Relaxed structures from a DFT study of Li on Al's site in Al2O3 (R-3c)

They can include metastable forms and reference structures, such as a clean host or a free molecule. Learned potentials proposed many of the starting structures, and made any amorphous part.

A periodic cell (Al31LiO48, charge +2, net moment 2 μB), relaxed in HSE06:
80
Lattice="-4.7595 -8.2436 0 -9.5189 0 0 -4.7595 -2.7479 -8.6638" pbc="T T T"
Al -9.676 -8.165 -8.493
Al -7.131 -4.209 -8.497
Al -11.825 -4.114 -8.481
Al -14.283 -8.233 -8.425
O -10.969 -10.609 -7.63
O -13.338 -9.615 -7.601
O -15.999 -8.419 -7.577
O -11.275 -8.231 -7.618
O -8.821 -6.792 -7.588
O -13.558 -6.706 -7.557
O -6.223 -5.492 -7.567
O -10.944 -5.45 -7.585
O -13.453 -4.428 -7.638
O -8.742 -4.218 -7.594
O -11.257 -2.592 -7.558
O -9.661 -10.027 -7.534
Al -7.174 -6.896 -6.749
Al -11.899 -6.783 -6.712
Al -9.472 -2.755 -6.728
Li -4.525 -3.095 -6.472
Al -11.902 -9.522 -6.259
Al -14.35 -5.532 -6.171
Al -9.504 -5.488 -6.248
Al -16.537 -9.666 -6.091
O -7.891 -8.186 -5.47
O -7.991 -2.732 -5.469
O -14.911 -9.731 -5.391
O -10.265 -9.64 -5.376
O -12.627 -8.088 -5.403
O -15.221 -6.925 -5.409
O -10.438 -6.834 -5.4
O -12.634 -5.578 -5.409
O -7.86 -5.636 -5.425
O -10.209 -3.991 -5.422
O -5.467 -4.085 -5.318
O -12.726 -2.717 -5.297
Al -9.491 -8.188 -4.552
Al -7.116 -4.123 -4.599
Al -14.244 -8.234 -4.535
Al -11.854 -4.123 -4.543
Al -11.889 -6.858 -4.083
Al -7.114 -6.862 -4.089
Al -4.715 -2.775 -4.11
Al -9.481 -2.739 -4.077
O -6.208 -8.256 -3.254
O -8.759 -6.983 -3.255
O -8.576 -4.11 -3.275
O -6.383 -2.838 -3.278
O -10.966 -8.231 -3.24
O -13.538 -6.974 -3.233
O -11.159 -5.393 -3.222
O -6.419 -5.382 -3.247
O -3.802 -4.136 -3.204
O -11.113 -2.871 -3.209
O -4.019 -1.255 -3.235
O -8.766 -1.246 -3.235
Al -9.492 -5.484 -2.435
Al -4.773 -5.495 -2.442
Al -7.116 -1.381 -2.443
Al -2.362 -1.391 -2.445
Al -7.128 -4.097 -1.972
Al -9.472 -8.266 -1.941
Al -14.28 -8.229 -1.916
Al -11.911 -4.15 -1.911
O -7.828 -8.365 -1.054
O -10.177 -6.77 -1.101
O -5.545 -6.713 -1.145
O -8.088 -5.443 -1.108
O -10.267 -4.261 -1.059
O -5.486 -4.197 -1.116
O -3.099 -2.653 -1.087
O -7.848 -2.628 -1.129
O -5.667 -1.349 -1.077
O -12.647 -8.326 -1.015
O -12.854 -5.56 -0.989
O -10.419 -1.365 -1.042
Al -11.767 -6.875 -0.334
Al -7.197 -6.798 -0.323
Al -9.51 -2.782 -0.305
Al -4.748 -2.739 -0.246

A periodic cell (Al31LiO48, charge -1, net moment 1 μB), relaxed in HSE06:
80
Lattice="-4.7595 -8.2436 0 -9.5189 0 0 -4.7595 -2.7479 -8.6638" pbc="T T T"
Al -11.811 -4.124 -8.475
Al -14.283 -8.251 -8.443
Al -9.504 -8.268 -8.406
Al -7.137 -4.094 -8.397
O -13.381 -9.579 -7.579
O -8.51 -9.549 -7.623
O -15.887 -8.325 -7.586
O -11.162 -8.343 -7.577
O -13.525 -6.692 -7.573
O -8.781 -6.747 -7.583
O -10.962 -5.503 -7.585
O -6.201 -5.489 -7.578
O -13.448 -4.433 -7.624
O -8.8 -4.229 -7.58
O -11.16 -2.647 -7.588
O -6.516 -2.608 -7.616
Li -4.802 -2.661 -6.791
Al -11.876 -6.875 -6.714
Al -7.132 -6.884 -6.739
Al -9.514 -2.722 -6.733
Al -16.734 -9.662 -6.263
Al -11.83 -9.659 -6.264
Al -9.507 -5.486 -6.258
Al -14.327 -5.463 -6.185
O -15.022 -9.739 -5.417
O -12.628 -8.129 -5.423
O -7.871 -8.129 -5.413
O -15.205 -6.883 -5.406
O -10.44 -6.854 -5.407
O -12.631 -5.607 -5.412
O -7.865 -5.616 -5.41
O -10.243 -4.015 -5.41
O -12.77 -2.762 -5.355
O -8.072 -2.751 -5.41
O -10.283 -9.682 -5.336
O -5.519 -4.065 -5.343
Al -14.278 -8.262 -4.586
Al -9.526 -8.251 -4.57
Al -11.899 -4.115 -4.566
Al -7.141 -4.123 -4.562
Al -4.759 -2.747 -4.214
Al -11.906 -6.871 -4.089
Al -7.14 -6.88 -4.091
Al -9.522 -2.75 -4.101
O -8.794 -6.978 -3.254
O -11.166 -5.382 -3.257
O -8.6 -4.13 -3.252
O -8.793 -1.26 -3.253
O -6.213 -8.251 -3.247
O -10.99 -8.223 -3.218
O -13.551 -6.985 -3.246
O -6.425 -5.407 -3.219
O -3.832 -4.12 -3.245
O -11.145 -2.858 -3.216
O -6.413 -2.873 -3.245
O -4.035 -1.256 -3.249
Al -9.519 -5.503 -2.415
Al -4.754 -5.487 -2.404
Al -7.136 -1.392 -2.436
Al -2.396 -1.372 -2.408
Al -14.277 -8.235 -1.923
Al -9.521 -8.248 -1.941
Al -11.908 -4.117 -1.946
Al -7.122 -4.134 -1.935
O -12.627 -8.383 -1.064
O -7.881 -8.358 -1.108
O -10.254 -6.761 -1.09
O -5.482 -6.758 -1.081
O -12.812 -5.485 -1.111
O -8.067 -5.491 -1.072
O -10.246 -4.247 -1.093
O -5.477 -4.24 -1.077
O -7.863 -2.652 -1.114
O -3.092 -2.635 -1.076
O -10.431 -1.362 -1.07
O -5.666 -1.393 -1.094
Al -9.543 -2.765 -0.307
Al -11.91 -6.851 -0.225
Al -7.14 -6.888 -0.224
Al -4.731 -2.766 -0.24

A periodic cell (Al31LiO48, charge +1, net moment 3 μB), relaxed in HSE06:
80
Lattice="-4.7595 -8.2436 0 -9.5189 0 0 -4.7595 -2.7479 -8.6638" pbc="T T T"
Al -14.266 -8.245 -8.458
Al -9.55 -8.167 -8.476
Al -7.177 -4.21 -8.483
Al -11.931 -4.117 -8.393
O -13.305 -9.656 -7.575
O -8.474 -9.444 -7.643
O -15.964 -8.372 -7.57
O -11.155 -8.38 -7.581
O -13.546 -6.816 -7.584
O -8.794 -6.747 -7.592
O -10.977 -5.505 -7.583
O -6.232 -5.512 -7.579
O -13.563 -4.318 -7.599
O -8.794 -4.244 -7.589
O -6.558 -2.674 -7.611
O -11.17 -2.63 -7.565
Al -11.885 -6.882 -6.738
Al -7.157 -6.87 -6.725
Al -9.506 -2.771 -6.734
Li -4.648 -2.704 -6.708
Al -14.24 -5.531 -6.333
Al -9.531 -5.504 -6.258
Al -16.633 -9.685 -6.18
Al -11.848 -9.583 -6.184
O -14.971 -9.734 -5.408
O -10.258 -9.737 -5.362
O -7.868 -8.153 -5.424
O -12.621 -8.129 -5.404
O -15.199 -6.88 -5.433
O -10.442 -6.879 -5.42
O -12.623 -5.624 -5.424
O -7.887 -5.621 -5.406
O -10.234 -4.008 -5.412
O -8.033 -2.755 -5.429
O -5.527 -4.169 -5.263
O -12.777 -2.747 -5.339
Al -14.267 -8.231 -4.571
Al -9.524 -8.245 -4.572
Al -11.9 -4.13 -4.583
Al -7.238 -4.129 -4.523
Al -11.895 -6.864 -4.091
Al -7.141 -6.884 -4.108
Al -9.536 -2.729 -4.077
Al -4.727 -2.697 -4.122
O -6.209 -8.236 -3.255
O -8.784 -6.972 -3.258
O -11.165 -5.377 -3.256
O -6.393 -5.383 -3.271
O -3.845 -4.115 -3.272
O -10.98 -8.224 -3.227
O -13.55 -6.981 -3.249
O -8.607 -4.112 -3.245
O -11.155 -2.853 -3.22
O -6.41 -2.862 -3.246
O -8.786 -1.255 -3.241
O -4.031 -1.24 -3.238
Al -9.518 -5.496 -2.427
Al -4.727 -5.486 -2.435
Al -7.131 -1.374 -2.402
Al -2.383 -1.359 -2.425
Al -14.276 -8.247 -1.926
Al -9.516 -8.249 -1.937
Al -11.89 -4.11 -1.942
Al -7.132 -4.091 -1.919
O -7.871 -8.355 -1.104
O -12.643 -8.345 -1.063
O -10.22 -6.751 -1.078
O -12.813 -5.481 -1.122
O -8.047 -5.488 -1.103
O -10.244 -4.238 -1.079
O -5.49 -4.229 -1.096
O -7.868 -2.635 -1.094
O -3.131 -2.642 -1.099
O -10.461 -1.362 -1.073
O -5.694 -1.358 -1.076
O -5.473 -6.768 -1.049
Al -11.865 -6.872 -0.303
Al -7.151 -6.857 -0.29
Al -9.507 -2.735 -0.251
Al -4.787 -2.724 -0.247

A periodic cell (Al31LiO48, charge -1, net moment 1 μB), relaxed in DD-RSH-CAM:
80
Lattice="-4.7595 -8.2436 0 -9.5189 0 0 -4.7595 -2.7479 -8.6638" pbc="T T T"
Al -11.78 -4.105 -8.503
Al -9.507 -8.271 -8.408
Al -14.275 -8.249 -8.43
Al -7.129 -4.093 -8.394
O -13.384 -9.585 -7.578
O -8.505 -9.539 -7.622
O -15.888 -8.322 -7.589
O -11.165 -8.34 -7.576
O -13.541 -6.697 -7.584
O -8.784 -6.746 -7.585
O -10.968 -5.494 -7.593
O -6.197 -5.486 -7.568
O -13.432 -4.389 -7.642
O -8.796 -4.236 -7.58
O -11.149 -2.64 -7.595
O -6.521 -2.605 -7.614
Li -4.817 -2.624 -6.754
Al -11.896 -6.87 -6.729
Al -7.138 -6.89 -6.74
Al -9.514 -2.723 -6.732
Al -16.736 -9.666 -6.262
Al -11.834 -9.655 -6.264
Al -9.516 -5.485 -6.258
Al -14.35 -5.482 -6.171
O -15.02 -9.739 -5.416
O -12.632 -8.125 -5.422
O -7.873 -8.127 -5.412
O -15.212 -6.889 -5.397
O -10.45 -6.855 -5.414
O -12.644 -5.603 -5.423
O -7.87 -5.62 -5.413
O -10.245 -4.015 -5.408
O -8.075 -2.749 -5.409
O -10.291 -9.681 -5.331
O -5.52 -4.073 -5.336
O -12.768 -2.752 -5.344
Al -14.28 -8.268 -4.581
Al -9.531 -8.251 -4.572
Al -11.904 -4.113 -4.572
Al -7.141 -4.127 -4.565
Al -4.758 -2.75 -4.218
Al -11.906 -6.871 -4.093
Al -7.144 -6.883 -4.086
Al -9.525 -2.756 -4.102
O -8.798 -6.981 -3.253
O -11.169 -5.382 -3.26
O -8.6 -4.133 -3.252
O -6.413 -2.879 -3.251
O -8.792 -1.261 -3.256
O -6.212 -8.255 -3.241
O -10.989 -8.225 -3.222
O -13.552 -6.989 -3.247
O -6.426 -5.409 -3.217
O -3.829 -4.123 -3.245
O -11.146 -2.862 -3.214
O -4.037 -1.253 -3.246
Al -9.522 -5.503 -2.41
Al -4.753 -5.49 -2.4
Al -7.135 -1.397 -2.45
Al -2.397 -1.377 -2.406
Al -14.274 -8.239 -1.917
Al -9.517 -8.246 -1.943
Al -11.908 -4.12 -1.949
Al -7.123 -4.136 -1.934
O -12.618 -8.38 -1.069
O -7.875 -8.361 -1.11
O -10.249 -6.759 -1.091
O -5.48 -6.759 -1.081
O -12.81 -5.485 -1.113
O -8.066 -5.495 -1.072
O -10.245 -4.249 -1.098
O -5.475 -4.241 -1.081
O -7.853 -2.649 -1.119
O -3.087 -2.635 -1.074
O -10.415 -1.371 -1.056
O -5.656 -1.393 -1.097
Al -9.526 -2.79 -0.299
Al -7.141 -6.89 -0.218
Al -11.906 -6.842 -0.222
Al -4.724 -2.774 -0.241

A periodic cell (Al31LiO48, charge -2), relaxed in DD-RSH-CAM:
80
Lattice="-4.7595 -8.2436 0 -9.5189 0 0 -4.7595 -2.7479 -8.6638" pbc="T T T"
Al -9.502 -8.263 -8.402
Al -14.276 -8.245 -8.419
Al -11.919 -4.127 -8.403
Al -7.128 -4.101 -8.403
O -13.386 -9.603 -7.585
O -8.508 -9.526 -7.624
O -15.897 -8.334 -7.586
O -11.161 -8.348 -7.583
O -13.544 -6.794 -7.587
O -8.781 -6.744 -7.578
O -10.966 -5.511 -7.579
O -6.223 -5.495 -7.582
O -13.51 -4.354 -7.624
O -8.804 -4.234 -7.578
O -11.166 -2.645 -7.584
O -6.531 -2.607 -7.625
Li -4.757 -2.75 -6.888
Al -11.915 -6.886 -6.736
Al -7.115 -6.88 -6.736
Al -9.521 -2.726 -6.736
Al -16.742 -9.665 -6.267
Al -11.815 -9.671 -6.268
Al -9.517 -5.497 -6.259
Al -14.273 -5.4 -6.269
O -15.015 -9.734 -5.414
O -12.618 -8.143 -5.415
O -7.864 -8.122 -5.409
O -15.196 -6.861 -5.415
O -10.44 -6.864 -5.407
O -12.615 -5.619 -5.409
O -7.872 -5.615 -5.407
O -10.239 -4.016 -5.408
O -8.073 -2.753 -5.408
O -10.279 -9.675 -5.331
O -5.518 -4.071 -5.331
O -12.753 -2.749 -5.331
Al -9.522 -8.251 -4.565
Al -14.276 -8.244 -4.595
Al -11.898 -4.116 -4.566
Al -7.13 -4.126 -4.566
Al -4.758 -2.75 -4.238
Al -11.899 -6.872 -4.097
Al -7.135 -6.873 -4.097
Al -9.517 -2.747 -4.097
O -6.211 -8.246 -3.251
O -13.549 -6.984 -3.251
O -8.793 -6.976 -3.252
O -11.161 -5.381 -3.253
O -8.595 -4.131 -3.254
O -8.789 -1.259 -3.251
O -10.986 -8.223 -3.216
O -6.422 -5.405 -3.216
O -3.824 -4.123 -3.245
O -11.142 -2.86 -3.215
O -6.413 -2.869 -3.244
O -4.034 -1.253 -3.244
Al -9.517 -5.497 -2.399
Al -4.747 -5.486 -2.403
Al -7.132 -1.389 -2.404
Al -2.392 -1.373 -2.405
Al -9.529 -8.251 -1.934
Al -14.276 -8.245 -1.919
Al -11.895 -4.108 -1.934
Al -7.124 -4.132 -1.934
O -12.624 -8.365 -1.085
O -7.884 -8.357 -1.112
O -10.251 -6.756 -1.088
O -5.481 -6.757 -1.086
O -12.808 -5.481 -1.115
O -8.061 -5.504 -1.087
O -10.238 -4.234 -1.088
O -5.478 -4.238 -1.078
O -7.857 -2.657 -1.115
O -3.108 -2.631 -1.078
O -10.445 -1.373 -1.085
O -5.684 -1.38 -1.078
Al -11.909 -6.853 -0.223
Al -7.145 -6.89 -0.223
Al -9.494 -2.747 -0.223
Al -4.757 -2.75 -0.234

A periodic cell (Al31LiO48, charge -1, net moment 1 μB), relaxed in DD-RSH-CAM:
80
Lattice="-4.7595 -8.2436 0 -9.5189 0 0 -4.7595 -2.7479 -8.6638" pbc="T T T"
Al -9.505 -8.258 -8.399
Al -14.29 -8.247 -8.421
Al -11.913 -4.142 -8.412
Al -7.132 -4.107 -8.402
O -13.413 -9.618 -7.593
O -8.542 -9.531 -7.593
O -11.175 -8.358 -7.572
O -15.909 -8.342 -7.581
O -13.547 -6.809 -7.589
O -8.781 -6.745 -7.577
O -10.962 -5.515 -7.582
O -6.22 -5.493 -7.576
O -13.499 -4.38 -7.634
O -8.807 -4.235 -7.581
O -11.192 -2.651 -7.576
O -6.54 -2.596 -7.621
Li -4.739 -2.836 -7.014
Al -11.916 -6.873 -6.744
Al -7.118 -6.876 -6.738
Al -9.559 -2.75 -6.737
Al -11.97 -9.651 -6.363
Al -16.747 -9.661 -6.259
Al -9.511 -5.497 -6.265
Al -14.274 -5.406 -6.268
O -15.024 -9.739 -5.416
O -12.628 -8.149 -5.429
O -7.874 -8.121 -5.399
O -15.197 -6.861 -5.412
O -10.43 -6.857 -5.399
O -12.616 -5.617 -5.409
O -7.865 -5.61 -5.404
O -10.242 -4.016 -5.412
O -8.077 -2.743 -5.419
O -10.356 -9.616 -5.282
O -5.504 -4.046 -5.332
O -12.789 -2.735 -5.314
Al -14.283 -8.25 -4.591
Al -11.885 -4.119 -4.566
Al -7.128 -4.115 -4.578
Al -9.462 -8.14 -4.494
Al -4.711 -2.823 -4.151
Al -11.906 -6.865 -4.107
Al -7.1 -6.855 -4.094
Al -9.515 -2.746 -4.095
O -10.968 -8.246 -3.262
O -13.544 -6.991 -3.252
O -11.154 -5.391 -3.25
O -8.583 -4.127 -3.257
O -6.387 -2.846 -3.27
O -8.786 -1.262 -3.255
O -6.208 -8.246 -3.249
O -8.77 -6.965 -3.236
O -6.407 -5.39 -3.217
O -3.81 -4.143 -3.229
O -11.144 -2.87 -3.219
O -4.037 -1.252 -3.247
Al -9.514 -5.49 -2.394
Al -4.741 -5.505 -2.391
Al -7.135 -1.393 -2.402
Al -2.382 -1.38 -2.403
Al -14.272 -8.257 -1.923
Al -9.522 -8.262 -1.9
Al -11.891 -4.123 -1.922
Al -7.123 -4.14 -1.933
O -12.62 -8.368 -1.091
O -7.878 -8.366 -1.111
O -10.259 -6.768 -1.09
O -5.474 -6.763 -1.089
O -12.813 -5.492 -1.1
O -8.06 -5.511 -1.088
O -10.236 -4.242 -1.086
O -5.478 -4.244 -1.077
O -7.849 -2.661 -1.127
O -3.107 -2.638 -1.082
O -10.443 -1.377 -1.082
O -5.685 -1.384 -1.078
Al -7.136 -6.896 -0.263
Al -11.918 -6.861 -0.212
Al -9.489 -2.757 -0.227
Al -4.753 -2.757 -0.235

A periodic cell (Al31LiO48, net moment 2 μB), relaxed in DD-RSH-CAM:
80
Lattice="-4.7595 -8.2436 0 -9.5189 0 0 -4.7595 -2.7479 -8.6638" pbc="T T T"
Al -7.172 -4.228 -8.498
Al -11.78 -4.095 -8.506
Al -14.284 -8.25 -8.433
Al -9.504 -8.28 -8.395
O -13.312 -9.628 -7.58
O -8.515 -9.559 -7.611
O -11.174 -8.364 -7.562
O -15.883 -8.336 -7.58
O -8.789 -6.752 -7.587
O -13.539 -6.713 -7.585
O -10.964 -5.49 -7.599
O -6.2 -5.504 -7.581
O -13.431 -4.378 -7.643
O -8.776 -4.239 -7.593
O -6.575 -2.659 -7.642
O -11.137 -2.64 -7.593
Al -7.139 -6.895 -6.735
Al -11.894 -6.842 -6.734
Al -9.509 -2.741 -6.73
Li -4.698 -2.641 -6.608
Al -16.715 -9.658 -6.259
Al -9.505 -5.49 -6.257
Al -11.861 -9.54 -6.169
Al -14.352 -5.486 -6.169
O -14.998 -9.736 -5.421
O -12.65 -8.094 -5.401
O -7.869 -8.125 -5.413
O -15.215 -6.884 -5.395
O -10.455 -6.851 -5.419
O -12.642 -5.588 -5.43
O -7.865 -5.614 -5.415
O -5.512 -4.057 -5.354
O -10.229 -4.009 -5.417
O -8.04 -2.731 -5.436
O -10.293 -9.674 -5.333
O -12.764 -2.736 -5.334
Al -14.299 -8.254 -4.565
Al -9.527 -8.239 -4.572
Al -11.898 -4.104 -4.578
Al -7.131 -4.122 -4.577
Al -4.758 -2.749 -4.19
Al -11.911 -6.858 -4.082
Al -7.149 -6.871 -4.091
Al -9.522 -2.751 -4.099
O -8.798 -6.976 -3.252
O -11.172 -5.374 -3.262
O -8.594 -4.125 -3.263
O -6.412 -2.874 -3.254
O -8.795 -1.259 -3.253
O -4.046 -1.248 -3.252
O -6.214 -8.252 -3.242
O -10.993 -8.218 -3.223
O -13.56 -6.983 -3.234
O -6.425 -5.406 -3.216
O -3.828 -4.123 -3.244
O -11.144 -2.856 -3.215
Al -2.407 -1.371 -2.454
Al -9.525 -5.494 -2.421
Al -4.755 -5.483 -2.401
Al -7.135 -1.39 -2.446
Al -11.908 -4.135 -1.954
Al -7.125 -4.122 -1.951
Al -14.27 -8.244 -1.914
Al -9.526 -8.245 -1.944
O -12.62 -8.379 -1.067
O -7.874 -8.37 -1.117
O -10.24 -6.759 -1.078
O -12.821 -5.494 -1.106
O -8.078 -5.48 -1.085
O -10.249 -4.25 -1.099
O -5.489 -4.259 -1.078
O -3.11 -2.654 -1.093
O -7.851 -2.649 -1.121
O -5.658 -1.396 -1.101
O -5.499 -6.791 -1.045
O -10.42 -1.367 -1.026
Al -7.177 -6.842 -0.292
Al -9.507 -2.804 -0.295
Al -11.908 -6.849 -0.219
Al -4.76 -2.793 -0.247

A periodic cell (Al31LiO48, charge +2, net moment 2 μB), relaxed in DD-RSH-CAM:
80
Lattice="-4.7595 -8.2436 0 -9.5189 0 0 -4.7595 -2.7479 -8.6638" pbc="T T T"
Al -9.678 -8.206 -8.476
Al -7.13 -4.213 -8.497
Al -11.799 -4.1 -8.5
Al -14.277 -8.231 -8.419
O -13.441 -4.384 -7.656
O -10.958 -10.554 -7.627
O -13.347 -9.624 -7.606
O -16.005 -8.419 -7.578
O -11.292 -8.216 -7.623
O -8.831 -6.791 -7.589
O -13.581 -6.707 -7.562
O -6.218 -5.489 -7.559
O -10.954 -5.447 -7.585
O -8.743 -4.23 -7.595
O -11.251 -2.586 -7.562
O -9.625 -9.973 -7.55
Al -7.187 -6.901 -6.75
Al -11.917 -6.785 -6.728
Al -9.474 -2.767 -6.73
Li -4.537 -3.058 -6.489
Al -11.943 -9.514 -6.313
Al -9.508 -5.492 -6.25
Al -14.368 -5.54 -6.164
Al -16.538 -9.668 -6.09
O -7.901 -8.192 -5.466
O -7.998 -2.73 -5.477
O -14.917 -9.74 -5.39
O -12.633 -8.091 -5.407
O -15.232 -6.93 -5.402
O -10.443 -6.831 -5.399
O -12.636 -5.575 -5.429
O -7.861 -5.64 -5.423
O -10.212 -3.991 -5.425
O -10.333 -9.608 -5.293
O -5.464 -4.073 -5.319
O -12.741 -2.712 -5.288
Al -7.115 -4.119 -4.6
Al -14.244 -8.243 -4.534
Al -9.473 -8.143 -4.519
Al -11.851 -4.123 -4.547
Al -11.892 -6.861 -4.093
Al -7.1 -6.855 -4.083
Al -4.692 -2.81 -4.069
Al -9.481 -2.744 -4.076
O -6.201 -8.263 -3.255
O -10.955 -8.238 -3.253
O -6.416 -5.374 -3.251
O -8.571 -4.11 -3.274
O -6.374 -2.835 -3.278
O -13.538 -6.981 -3.243
O -8.747 -6.98 -3.247
O -11.157 -5.392 -3.232
O -3.793 -4.153 -3.193
O -11.116 -2.874 -3.212
O -4.016 -1.256 -3.228
O -8.768 -1.248 -3.236
Al -9.491 -5.484 -2.429
Al -4.775 -5.509 -2.43
Al -7.118 -1.383 -2.446
Al -2.356 -1.394 -2.441
Al -7.124 -4.101 -1.967
Al -9.466 -8.27 -1.929
Al -14.273 -8.227 -1.908
Al -11.907 -4.155 -1.908
O -5.555 -6.71 -1.171
O -7.822 -8.375 -1.054
O -10.178 -6.772 -1.1
O -8.087 -5.453 -1.112
O -10.264 -4.269 -1.062
O -5.485 -4.214 -1.106
O -3.095 -2.656 -1.084
O -7.839 -2.631 -1.125
O -5.656 -1.356 -1.082
O -12.624 -8.336 -1.037
O -12.85 -5.564 -0.998
O -10.409 -1.369 -1.031
Al -11.77 -6.873 -0.339
Al -7.184 -6.807 -0.332
Al -9.499 -2.802 -0.298
Al -4.747 -2.758 -0.244

A periodic cell (Al31LiO48, charge +1, net moment 3 μB), relaxed in DD-RSH-CAM:
80
Lattice="-4.7595 -8.2436 0 -9.5189 0 0 -4.7595 -2.7479 -8.6638" pbc="T T T"
Al -9.583 -8.157 -8.5
Al -7.173 -4.244 -8.505
Al -14.274 -8.246 -8.435
Al -11.934 -4.114 -8.39
O -8.521 -9.454 -7.66
O -13.31 -9.649 -7.581
O -15.956 -8.386 -7.578
O -11.165 -8.384 -7.57
O -13.534 -6.818 -7.587
O -8.801 -6.761 -7.594
O -10.969 -5.502 -7.588
O -6.224 -5.528 -7.586
O -13.551 -4.34 -7.603
O -8.784 -4.245 -7.598
O -6.537 -2.711 -7.615
O -11.175 -2.626 -7.557
Al -11.88 -6.876 -6.735
Al -7.149 -6.886 -6.736
Al -9.492 -2.767 -6.742
Li -4.588 -2.759 -6.677
Al -14.226 -5.566 -6.358
Al -9.521 -5.504 -6.262
Al -16.595 -9.687 -6.167
Al -11.852 -9.558 -6.161
O -14.952 -9.733 -5.396
O -7.865 -8.162 -5.437
O -12.622 -8.118 -5.392
O -15.199 -6.882 -5.434
O -10.444 -6.872 -5.42
O -12.622 -5.621 -5.424
O -7.883 -5.625 -5.409
O -10.225 -4.003 -5.416
O -8.015 -2.759 -5.439
O -10.263 -9.73 -5.344
O -5.527 -4.17 -5.29
O -12.769 -2.735 -5.334
Al -14.267 -8.221 -4.558
Al -9.524 -8.236 -4.576
Al -11.898 -4.125 -4.587
Al -7.245 -4.14 -4.508
Al -11.898 -6.86 -4.086
Al -7.142 -6.878 -4.107
Al -9.538 -2.723 -4.074
Al -4.724 -2.667 -4.109
O -6.207 -8.233 -3.253
O -8.79 -6.968 -3.262
O -11.172 -5.368 -3.257
O -6.408 -5.381 -3.263
O -3.856 -4.11 -3.288
O -6.413 -2.867 -3.25
O -10.98 -8.217 -3.222
O -13.557 -6.975 -3.241
O -8.609 -4.109 -3.248
O -11.16 -2.852 -3.223
O -8.786 -1.249 -3.234
O -4.028 -1.226 -3.238
Al -9.522 -5.491 -2.417
Al -4.738 -5.477 -2.448
Al -7.127 -1.372 -2.401
Al -2.38 -1.353 -2.43
Al -14.275 -8.241 -1.916
Al -9.519 -8.245 -1.94
Al -11.89 -4.11 -1.945
Al -7.138 -4.098 -1.922
O -7.876 -8.363 -1.107
O -10.221 -6.746 -1.083
O -12.828 -5.475 -1.13
O -8.06 -5.488 -1.1
O -10.245 -4.241 -1.078
O -5.499 -4.225 -1.095
O -7.862 -2.63 -1.104
O -3.136 -2.647 -1.105
O -10.462 -1.365 -1.073
O -5.698 -1.357 -1.081
O -12.645 -8.33 -1.043
O -5.491 -6.776 -1.028
Al -7.188 -6.859 -0.28
Al -11.854 -6.846 -0.298
Al -9.498 -2.739 -0.262
Al -4.793 -2.719 -0.248

A periodic cell (Al31LiO48, net moment 2 μB), relaxed in HSE06:
80
Lattice="-4.7595 -8.2436 0 -9.5189 0 0 -4.7595 -2.7479 -8.6638" pbc="T T T"
Al -7.17 -4.202 -8.476
Al -11.81 -4.108 -8.482
Al -9.507 -8.275 -8.399
Al -14.281 -8.247 -8.445
O -13.321 -9.633 -7.578
O -8.526 -9.573 -7.613
O -11.171 -8.36 -7.568
O -15.882 -8.341 -7.58
O -8.784 -6.757 -7.584
O -13.531 -6.718 -7.583
O -10.964 -5.498 -7.591
O -6.205 -5.5 -7.579
O -13.447 -4.392 -7.633
O -8.785 -4.235 -7.584
O -11.144 -2.644 -7.589
O -6.582 -2.642 -7.637
Al -11.886 -6.85 -6.727
Al -7.133 -6.891 -6.736
Al -9.515 -2.748 -6.725
Li -4.71 -2.653 -6.633
Al -16.713 -9.662 -6.259
Al -9.505 -5.494 -6.253
Al -11.851 -9.561 -6.185
Al -14.337 -5.464 -6.187
O -15.004 -9.734 -5.421
O -12.646 -8.107 -5.406
O -7.865 -8.128 -5.417
O -15.204 -6.878 -5.402
O -10.447 -6.854 -5.413
O -12.637 -5.594 -5.427
O -7.864 -5.612 -5.415
O -10.233 -4.013 -5.411
O -5.514 -4.046 -5.361
O -8.044 -2.736 -5.435
O -10.281 -9.679 -5.346
O -12.769 -2.744 -5.347
Al -14.294 -8.252 -4.567
Al -9.521 -8.242 -4.573
Al -11.9 -4.109 -4.576
Al -7.133 -4.12 -4.576
Al -4.758 -2.748 -4.186
Al -11.908 -6.864 -4.082
Al -7.143 -6.869 -4.093
Al -9.524 -2.749 -4.094
O -8.794 -6.977 -3.255
O -11.171 -5.378 -3.259
O -8.596 -4.124 -3.264
O -6.406 -2.87 -3.253
O -8.792 -1.262 -3.252
O -4.045 -1.255 -3.252
O -6.217 -8.25 -3.245
O -10.993 -8.222 -3.223
O -13.556 -6.979 -3.238
O -6.421 -5.406 -3.218
O -3.834 -4.117 -3.245
O -11.145 -2.851 -3.215
Al -9.522 -5.496 -2.426
Al -4.752 -5.482 -2.404
Al -7.135 -1.392 -2.439
Al -2.408 -1.367 -2.446
Al -11.906 -4.128 -1.95
Al -14.271 -8.24 -1.919
Al -9.528 -8.247 -1.942
Al -7.124 -4.123 -1.949
O -12.624 -8.379 -1.067
O -7.877 -8.361 -1.117
O -10.243 -6.758 -1.08
O -5.491 -6.783 -1.053
O -12.814 -5.494 -1.104
O -8.074 -5.481 -1.086
O -5.489 -4.254 -1.079
O -10.247 -4.245 -1.098
O -7.86 -2.651 -1.12
O -3.11 -2.649 -1.09
O -5.664 -1.393 -1.094
O -10.426 -1.354 -1.031
Al -7.162 -6.85 -0.292
Al -9.514 -2.781 -0.29
Al -11.905 -6.857 -0.226
Al -4.759 -2.784 -0.244
